Relaxed structures: Ta5As2P3

In Ta5As2P3, one P atom in 9 (site 2 of 2) was replaced by B, S or Sb. All runs used one cell of 30 atoms, in which the atoms and the lattice relaxed.

Ta5As2P3 (P-6m2), relaxed in PBEsol:
{"group": "P-6m2", "cell": {"a": 3.317, "c": 16.869}, "sites": [["As", "2g", 0, 0, 0.2988], ["P", "1b", 0, 0, 0.5], ["P", "2g", 0, 0, 0.0976], ["Ta", "1c", "1/3", "2/3", 0], ["Ta", "2h", "1/3", "2/3", 0.1941], ["Ta", "2h", "1/3", "2/3", 0.4034]]}

B substituting for P (site 2 of 2) in Ta5As2P3 (P-6m2), 1 in 9, relaxed in r2SCAN:
{"group": "P-62m", "cell": {"a": 5.777, "c": 16.833}, "sites": [["As", "2e", 0, 0, 0.2983], ["As", "4h", "1/3", "2/3", 0.3015], ["B", "1b", 0, 0, 0.5], ["P", "2d", "1/3", "2/3", 0.5], ["P", "2e", 0, 0, 0.0983], ["P", "4h", "1/3", "2/3", 0.0983], ["Ta", "3f", 0, 0.6668, 0], ["Ta", "6i", 0, 0.6655, 0.1957], ["Ta", "6i", 0, 0.6817, 0.4078]]}

B substituting for P (site 2 of 2) in Ta5As2P3 (P-6m2), 1 in 9, relaxed in PBEsol:
{"group": "P-62m", "cell": {"a": 5.717, "c": 16.843}, "sites": [["As", "2e", 0, 0, 0.2985], ["As", "4h", "1/3", "2/3", 0.3018], ["B", "1b", 0, 0, 0.5], ["P", "2d", "1/3", "2/3", 0.5], ["P", "2e", 0, 0, 0.0983], ["P", "4h", "1/3", "2/3", 0.0982], ["Ta", "3f", 0, 0.6668, 0], ["Ta", "6i", 0, 0.6654, 0.1956], ["Ta", "6i", 0, 0.6812, 0.4078]]}

S substituting for P (site 2 of 2) in Ta5As2P3 (P-6m2), 1 in 9, relaxed in r2SCAN:
{"group": "P-62m", "cell": {"a": 5.801, "c": 16.839}, "sites": [["As", "2e", 0, 0, 0.2992], ["As", "4h", "1/3", "2/3", 0.2994], ["P", "2d", "1/3", "2/3", 0.5], ["P", "2e", 0, 0, 0.098], ["P", "4h", "1/3", "2/3", 0.0979], ["S", "1b", 0, 0, 0.5], ["Ta", "3f", 0, 0.6667, 0], ["Ta", "6i", 0, 0.666, 0.4032], ["Ta", "6i", 0, 0.6665, 0.1943]]}

S substituting for P (site 2 of 2) in Ta5As2P3 (P-6m2), 1 in 9, relaxed in PBEsol:
{"group": "P-62m", "cell": {"a": 5.739, "c": 16.851}, "sites": [["As", "2e", 0, 0, 0.299], ["As", "4h", "1/3", "2/3", 0.2994], ["P", "2d", "1/3", "2/3", 0.5], ["P", "2e", 0, 0, 0.0978], ["P", "4h", "1/3", "2/3", 0.0978], ["S", "1b", 0, 0, 0.5], ["Ta", "3f", 0, "2/3", 0], ["Ta", "6i", 0, 0.6664, 0.1943], ["Ta", "6i", 0, 0.6669, 0.4035]]}

Sb substituting for P (site 2 of 2) in Ta5As2P3 (P-6m2), 1 in 9, relaxed in r2SCAN:
{"group": "P-62m", "cell": {"a": 5.845, "c": 16.986}, "sites": [["As", "2e", 0, 0, 0.2984], ["As", "4h", "1/3", "2/3", 0.2937], ["P", "2d", "1/3", "2/3", 0.5], ["P", "2e", 0, 0, 0.0964], ["P", "4h", "1/3", "2/3", 0.0967], ["Sb", "1b", 0, 0, 0.5], ["Ta", "3f", 0, 0.6665, 0], ["Ta", "6i", 0, 0.6477, 0.3981], ["Ta", "6i", 0, 0.6686, 0.1918]]}

Sb substituting for P (site 2 of 2) in Ta5As2P3 (P-6m2), 1 in 9, relaxed in PBEsol:
{"group": "P-62m", "cell": {"a": 5.785, "c": 16.992}, "sites": [["As", "2e", 0, 0, 0.2984], ["As", "4h", "1/3", "2/3", 0.2935], ["P", "2d", "1/3", "2/3", 0.5], ["P", "2e", 0, 0, 0.0962], ["P", "4h", "1/3", "2/3", 0.0966], ["Sb", "1b", 0, 0, 0.5], ["Ta", "3f", 0, 0.6664, 0], ["Ta", "6i", 0, 0.6475, 0.3981], ["Ta", "6i", 0, 0.6688, 0.1917]]}
